Relaxed structures: RbAu2PSe4

Films of RbAu2PSe4 with (010) faces were cut to different thicknesses. Each has the bulk's composition, and bare surfaces. Indices refer to the conventional cell of the ordered crystal (I222). The in-plane lattice was held at the bulk's, and all atoms relaxed.

RbAu2PSe4 (I222), relaxed in PBEsol:
{"group": "I222", "cell": {"a": 6.396, "b": 8.002, "c": 8.731}, "sites": [["Au", "4j", 0, 0.5, 0.1688], ["P", "2c", 0, 0, 0.5], ["Rb", "2a", 0, 0, 0], ["Se", "8k", 0.1881, 0.1717, 0.3501]]}

The (010) surface of RbAu2PSe4 (I222), 4.0 Å film, relaxed in HSE06:
8
Lattice="9.014 0 0 0 6.4369 0 0 0 15.7486" pbc="T T F"
Se 7.712 2.008 6.519
Se 1.302 4.429 6.519
Au 1.481 0 7.874
Au 7.533 0 7.874
P 0 3.218 7.874
Rb 4.507 3.218 7.874
Se 1.302 2.008 9.229
Se 7.712 4.429 9.229

The (010) surface of RbAu2PSe4 (I222), 4.0 Å film, relaxed in PBEsol:
8
Lattice="8.7316 0 0 0 6.3964 0 0 0 15.7486" pbc="T T F"
Se 7.44 1.977 6.505
Se 1.291 4.419 6.505
Au 1.447 0 7.874
Au 7.285 0 7.874
P 0 3.198 7.874
Rb 4.366 3.198 7.874
Se 1.291 1.977 9.243
Se 7.44 4.419 9.243

The (010) surface of RbAu2PSe4 (I222), 4.0 Å film, relaxed in r2SCAN:
8
Lattice="8.8674 0 0 0 6.4328 0 0 0 15.7486" pbc="T T F"
Se 7.575 1.996 6.507
Se 1.292 4.437 6.507
Au 1.47 0 7.874
Au 7.397 0 7.874
P 0 3.216 7.874
Rb 4.434 3.216 7.874
Se 1.292 1.996 9.241
Se 7.575 4.437 9.241

The (010) surface of RbAu2PSe4 (I222), 8.0 Å film, relaxed in HSE06:
16
Lattice="9.014 0 0 0 6.4369 0 0 0 19.7496" pbc="T T F"
Se 7.696 2.029 6.317
Se 1.318 4.408 6.317
Au 7.529 0.024 7.676
P 0 3.218 7.656
Au 1.485 6.413 7.676
Rb 4.507 3.218 7.95
Se 1.297 1.998 9.021
Se 7.716 4.439 9.021
Se 5.804 1.221 10.728
Se 3.209 5.216 10.728
Rb 0 0 11.8
P 4.507 0 12.093
Au 3.022 3.195 12.073
Au 5.992 3.242 12.073
Se 3.189 1.19 13.433
Se 5.825 5.247 13.433

The (010) surface of RbAu2PSe4 (I222), 8.0 Å film, relaxed in PBEsol:
16
Lattice="8.7316 0 0 0 6.3964 0 0 0 19.7496" pbc="T T F"
Se 7.465 1.964 6.476
Se 1.267 4.432 6.476
P 0 3.198 7.829
Au 7.273 0.04 7.924
Rb 4.366 3.198 7.914
Au 1.458 6.357 7.924
Se 1.323 2.002 9.223
Se 7.409 4.394 9.223
Se 5.688 1.196 10.526
Se 3.043 5.2 10.526
Rb 0 0 11.835
Au 2.908 3.158 11.826
Au 5.824 3.238 11.826
P 4.366 0 11.921
Se 3.099 1.234 13.274
Se 5.633 5.163 13.274

The (010) surface of RbAu2PSe4 (I222), 8.0 Å film, relaxed in r2SCAN:
16
Lattice="8.8674 0 0 0 6.4328 0 0 0 19.7496" pbc="T T F"
Se 7.572 2.005 6.375
Se 1.295 4.428 6.375
P 0 3.216 7.725
Au 7.39 0.026 7.769
Au 1.477 6.407 7.769
Rb 4.434 3.216 7.916
Se 1.302 2 9.108
Se 7.565 4.433 9.108
Se 5.736 1.217 10.642
Se 3.131 5.216 10.642
Rb 0 0 11.833
P 4.434 0 12.024
Au 2.957 3.19 11.98
Au 5.911 3.243 11.98
Se 3.138 1.211 13.375
Se 5.729 5.221 13.375

The (010) surface of RbAu2PSe4 (I222), 12.0 Å film, relaxed in HSE06:
24
Lattice="9.014 0 0 0 6.4369 0 0 0 23.7507" pbc="T T F"
Se 7.698 2.031 6.202
Se 1.316 4.406 6.202
P 0 3.218 7.546
Au 7.531 0.025 7.56
Au 1.483 6.412 7.56
Rb 4.507 3.218 7.777
Se 1.289 1.992 8.912
Se 7.725 4.445 8.912
Se 5.824 1.198 10.528
Se 3.19 5.238 10.528
Rb 0 0 11.875
P 4.507 0 11.875
Au 3.012 3.218 11.875
Au 6.002 3.218 11.875
Se 3.19 1.198 13.223
Se 5.824 5.238 13.223
Se 7.725 1.992 14.839
Se 1.289 4.445 14.839
Rb 4.507 3.218 15.973
Au 1.483 0.025 16.19
P 0 3.218 16.204
Au 7.531 6.412 16.19
Se 1.316 2.031 17.549
Se 7.698 4.406 17.549

The (010) surface of RbAu2PSe4 (I222), 12.0 Å film, relaxed in PBEsol:
24
Lattice="8.7316 0 0 0 6.3964 0 0 0 23.7507" pbc="T T F"
Se 7.471 1.958 6.483
Se 1.261 4.438 6.483
P 0 3.198 7.838
Au 7.273 0.036 7.934
Rb 4.366 3.198 7.896
Au 1.458 6.36 7.934
Se 1.327 2.008 9.23
Se 7.405 4.388 9.23
Se 5.675 1.204 10.5
Se 3.057 5.192 10.5
Rb 0 0 11.875
P 4.366 0 11.875
Au 2.892 3.198 11.875
Au 5.839 3.198 11.875
Se 3.057 1.204 13.251
Se 5.675 5.192 13.251
Se 7.405 2.008 14.521
Se 1.327 4.388 14.521
Au 1.458 0.036 15.817
Au 7.273 6.36 15.817
P 0 3.198 15.913
Rb 4.366 3.198 15.855
Se 1.261 1.958 17.268
Se 7.471 4.438 17.268

The (010) surface of RbAu2PSe4 (I222), 12.0 Å film, relaxed in r2SCAN:
24
Lattice="8.8674 0 0 0 6.4328 0 0 0 23.7507" pbc="T T F"
Se 7.573 2.006 6.299
Se 1.294 4.426 6.299
Au 7.391 0.027 7.693
P 0 3.216 7.654
Au 1.476 6.406 7.693
Rb 4.434 3.216 7.813
Se 1.296 1.995 9.037
Se 7.572 4.438 9.037
Se 5.746 1.205 10.512
Se 3.122 5.227 10.512
Rb 0 0 11.875
P 4.434 0 11.875
Au 2.944 3.216 11.875
Au 5.923 3.216 11.875
Se 3.122 1.205 13.238
Se 5.746 5.227 13.238
Se 7.572 1.995 14.714
Se 1.296 4.438 14.714
Rb 4.434 3.216 15.938
Au 1.476 0.027 16.058
P 0 3.216 16.097
Au 7.391 6.406 16.058
Se 1.294 2.006 17.451
Se 7.573 4.426 17.451

The (010) surface of RbAu2PSe4 (I222), 16.0 Å film, relaxed in HSE06:
32
Lattice="9.014 0 0 0 6.4369 0 0 0 27.7517" pbc="T T F"
Se 7.699 2.03 6.111
Se 1.315 4.407 6.111
Au 7.531 0.025 7.471
P 0 3.218 7.455
Au 1.483 6.412 7.471
Rb 4.507 3.218 7.686
Se 1.291 1.994 8.82
Se 7.723 4.443 8.82
Se 5.824 1.194 10.421
Se 3.19 5.242 10.421
Rb 0 0 11.73
P 4.507 0 11.773
Au 3.014 3.221 11.767
Au 6 3.216 11.767
Se 3.202 1.206 13.122
Se 5.812 5.23 13.122
Se 7.709 2.012 14.63
Se 1.305 4.425 14.63
Au 1.493 0.003 15.984
P 0 3.218 15.979
Rb 4.507 3.218 16.021
Au 7.521 6.434 15.984
Se 1.317 2.024 17.33
Se 7.697 4.413 17.33
Se 5.798 1.225 18.932
Se 3.216 5.212 18.932
Rb 0 0 20.066
P 4.507 0 20.296
Au 3.024 3.194 20.281
Au 5.99 3.243 20.281
Se 3.192 1.188 21.64
Se 5.821 5.249 21.64

The (010) surface of RbAu2PSe4 (I222), 16.0 Å film, relaxed in PBEsol:
32
Lattice="8.7316 0 0 0 6.3964 0 0 0 27.7517" pbc="T T F"
Se 7.472 1.957 6.484
Se 1.259 4.44 6.484
P 0 3.198 7.839
Au 7.273 0.035 7.936
Rb 4.366 3.198 7.894
Au 1.459 6.361 7.936
Se 1.329 2.011 9.231
Se 7.403 4.386 9.231
Se 5.67 1.21 10.506
Se 3.062 5.186 10.506
Rb 0 0 11.862
P 4.366 0 11.882
Au 2.893 3.195 11.885
Au 5.839 3.202 11.885
Se 3.054 1.198 13.256
Se 5.678 5.199 13.256
Se 7.419 2.001 14.495
Se 1.312 4.396 14.495
Au 7.258 0.003 15.866
P 0 3.198 15.87
Rb 4.366 3.198 15.89
Au 1.473 6.393 15.866
Se 1.304 1.988 17.246
Se 7.428 4.408 17.246
Se 5.695 1.188 18.521
Se 3.037 5.209 18.521
Au 2.907 3.163 19.815
Au 5.824 3.233 19.815
Rb 0 0 19.858
P 4.366 0 19.913
Se 3.106 1.242 21.267
Se 5.625 5.155 21.267

The (010) surface of RbAu2PSe4 (I222), 16.0 Å film, relaxed in r2SCAN:
32
Lattice="8.8674 0 0 0 6.4328 0 0 0 27.7517" pbc="T T F"
Se 7.573 2.006 6.216
Se 1.294 4.426 6.216
Au 7.391 0.027 7.609
P 0 3.216 7.569
Au 1.476 6.406 7.609
Rb 4.434 3.216 7.733
Se 1.296 1.996 8.952
Se 7.571 4.437 8.952
Se 5.745 1.203 10.433
Se 3.122 5.23 10.433
Rb 0 0 11.777
P 4.434 0 11.8
Au 2.946 3.217 11.794
Au 5.922 3.216 11.794
Se 3.13 1.212 13.164
Se 5.737 5.221 13.164
Se 7.564 2.005 14.588
Se 1.303 4.428 14.588
Au 1.488 0.001 15.958
P 0 3.216 15.951
Rb 4.434 3.216 15.975
Au 7.379 6.432 15.958
Se 1.312 2.013 17.318
Se 7.556 4.419 17.318
Se 5.73 1.221 18.8
Se 3.137 5.212 18.8
Rb 0 0 20.018
Au 2.958 3.19 20.143
Au 5.91 3.243 20.143
P 4.434 0 20.182
Se 3.139 1.21 21.536
Se 5.728 5.223 21.536
